Relaxed structures: Pt4GeSi

One point defect at a time was put into Pt4GeSi: Si vacancy; Pt-on-Ge antisite. The perfect cell has 24 atoms. Its lattice was held, and the atoms relaxed.

Pt4GeSi (P4/mmm), relaxed in BEEF-vdW (VASP):
{"group": "P4/mmm", "cell": {"a": 3.994, "c": 6.284}, "sites": [["Ge", "1a", 0, 0, 0], ["Pt", "4i", 0, 0.5, 0.2623], ["Si", "1d", 0.5, 0.5, 0.5]]}

Pt4GeSi (P4/mmm), relaxed in r2SCAN+SOC (our DFT code):
{"group": "P4/mmm", "cell": {"a": 3.954, "c": 6.144}, "sites": [["Ge", "1a", 0, 0, 0], ["Pt", "4i", 0, 0.5, 0.2606], ["Si", "1d", 0.5, 0.5, 0.5]]}

A neutral Si vacancy in Pt4GeSi (P4/mmm), 24-atom cell, relaxed in r2SCAN (our DFT code):
{"group": "I4/mmm", "cell": {"a": 7.9, "c": 12.351}, "sites": [["Ge", "8f", 0.25, 0.25, 0.25], ["Pt", "16n", 0, 0.2458, 0.3829], ["Pt", "16n", 0, 0.25, 0.1192], ["Si", "2a", 0, 0, 0], ["Si", "4c", 0, 0.5, 0]]}

A neutral Si vacancy in Pt4GeSi (P4/mmm), 24-atom cell, relaxed in PBEsol (our DFT code):
{"group": "I4/mmm", "cell": {"a": 7.867, "c": 12.318}, "sites": [["Ge", "8f", 0.25, 0.25, 0.25], ["Pt", "16n", 0, 0.2452, 0.3835], ["Pt", "16n", 0, 0.2502, 0.1195], ["Si", "2a", 0, 0, 0], ["Si", "4c", 0, 0.5, 0]]}

A neutral Si vacancy in Pt4GeSi (P4/mmm), 24-atom cell, relaxed in BEEF-vdW (VASP):
{"group": "I4/mmm", "cell": {"a": 7.988, "c": 12.568}, "sites": [["Ge", "8f", 0.25, 0.25, 0.25], ["Pt", "16n", 0, 0.2465, 0.3831], ["Pt", "16n", 0, 0.25, 0.1184], ["Si", "2a", 0, 0, 0], ["Si", "4c", 0, 0.5, 0]]}

A neutral Si vacancy in Pt4GeSi (P4/mmm), 24-atom cell, relaxed in r2SCAN+SOC (our DFT code):
{"group": "I4/mmm", "cell": {"a": 7.909, "c": 12.288}, "sites": [["Ge", "8f", 0.25, 0.25, 0.25], ["Pt", "16n", 0, 0.2455, 0.383], ["Pt", "16n", 0, 0.2501, 0.1194], ["Si", "2a", 0, 0, 0], ["Si", "4c", 0, 0.5, 0]]}

A neutral Pt-on-Ge antisite in Pt4GeSi (P4/mmm), 24-atom cell, relaxed in r2SCAN (our DFT code):
{"group": "Fmm2", "cell": {"a": 11.172, "b": 12.351, "c": 11.172}, "sites": [["Ge", "4a", 0, 0, 0.5072], ["Ge", "8d", 0.2359, 0, 0.7536], ["Pt", "4a", 0, 0, 0.9756], ["Pt", "16e", 0.1235, 0.1347, 0.6246], ["Pt", "16e", 0.1249, 0.1507, 0.8712], ["Pt", "16e", 0.1266, 0.1205, 0.3742], ["Pt", "16e", 0.1273, 0.1258, 0.1225], ["Si", "8b", 0.25, 0.25, 0.0038], ["Si", "8c", 0, 0.2363, 0.2444]]}

A neutral Pt-on-Ge antisite in Pt4GeSi (P4/mmm), 24-atom cell, relaxed in PBEsol (our DFT code):
{"group": "Fmm2", "cell": {"a": 11.126, "b": 12.318, "c": 11.126}, "sites": [["Ge", "4a", 0, 0, 0.5088], ["Ge", "8d", 0.2331, 0, 0.7549], ["Pt", "4a", 0, 0, 0.9727], ["Pt", "16e", 0.1233, 0.1362, 0.6248], ["Pt", "16e", 0.1245, 0.1519, 0.8711], ["Pt", "16e", 0.1269, 0.1198, 0.3743], ["Pt", "16e", 0.1277, 0.123, 0.122], ["Si", "8b", 0.25, 0.25, 0.0044], ["Si", "8c", 0, 0.2342, 0.2436]]}

A neutral Pt-on-Ge antisite in Pt4GeSi (P4/mmm), 24-atom cell, relaxed in BEEF-vdW (VASP):
{"group": "Fmm2", "cell": {"a": 11.297, "b": 12.568, "c": 11.297}, "sites": [["Ge", "4a", 0, 0, 0.5084], ["Ge", "8d", 0.2346, 0, 0.7538], ["Pt", "4a", 0, 0, 0.9736], ["Pt", "16e", 0.1234, 0.1361, 0.6246], ["Pt", "16e", 0.125, 0.1523, 0.8711], ["Pt", "16e", 0.1267, 0.1202, 0.3742], ["Pt", "16e", 0.1272, 0.1258, 0.1222], ["Si", "8b", 0.25, 0.25, 0.0041], ["Si", "8c", 0, 0.2352, 0.2446]]}

A neutral Pt-on-Ge antisite in Pt4GeSi (P4/mmm), 24-atom cell, relaxed in r2SCAN+SOC (our DFT code):
{"group": "Fmm2", "cell": {"a": 11.185, "b": 12.288, "c": 11.185}, "sites": [["Ge", "4a", 0, 0, 0.5066], ["Ge", "8d", 0.237, 0, 0.7531], ["Pt", "4a", 0, 0, 0.9782], ["Pt", "16e", 0.1236, 0.1344, 0.6244], ["Pt", "16e", 0.1249, 0.1492, 0.8712], ["Pt", "16e", 0.1265, 0.121, 0.3741], ["Pt", "16e", 0.1274, 0.1264, 0.1227], ["Si", "8b", 0.25, 0.25, 0.0029], ["Si", "8c", 0, 0.2374, 0.2449]]}
